Relaxed structures: TeO3

The crystal structure of TeO3 was changed from R-3c to P6322 or Pnna. The composition was held, and the atoms and the lattice relaxed within each structure's symmetry.

TeO3 (R-3c), relaxed in WC (GPAW):
{"group": "R-3c", "cell": {"a": 4.946, "c": 13.071}, "sites": [["O", "18e", 0, 0.3606, 0.75], ["Te", "6b", 0, 0, 0]]}

TeO3 (P6322), relaxed in SG4 (VASP):
{"group": "P6_322", "cell": {"a": 4.789, "c": 4.463}, "sites": [["O", "6g", 0, 0.3355, 0], ["Te", "2c", "1/3", "2/3", 0.25]]}

TeO3 (Pnna), relaxed in r2SCAN (VASP):
{"group": "Pnna", "cell": {"a": 5.134, "b": 4.804, "c": 8.351}, "sites": [["O", "4d", 0.1137, 0.25, 0.75], ["O", "8e", 0.0651, 0.2137, 0.0735], ["Te", "4c", 0.25, 0, 0.9077]]}

TeO3 (Pnna), relaxed in PBEsol (VASP):
{"group": "Pnna", "cell": {"a": 5.171, "b": 4.855, "c": 8.385}, "sites": [["O", "4d", 0.1103, 0.25, 0.75], ["O", "8e", 0.0653, 0.2144, 0.0743], ["Te", "4c", 0.25, 0, 0.9078]]}

TeO3 (Pnna), relaxed in SG4 (VASP):
{"group": "Pnna", "cell": {"a": 5.168, "b": 4.879, "c": 8.374}, "sites": [["O", "4d", 0.1119, 0.25, 0.75], ["O", "8e", 0.0654, 0.2128, 0.0743], ["Te", "4c", 0.25, 0, 0.9078]]}

TeO3 (Pnna), relaxed in WC (GPAW):
{"group": "Pnna", "cell": {"a": 5.146, "b": 4.85, "c": 8.342}, "sites": [["O", "4d", 0.1119, 0.25, 0.75], ["O", "8e", 0.065, 0.2129, 0.0741], ["Te", "4c", 0.25, 0, 0.9077]]}
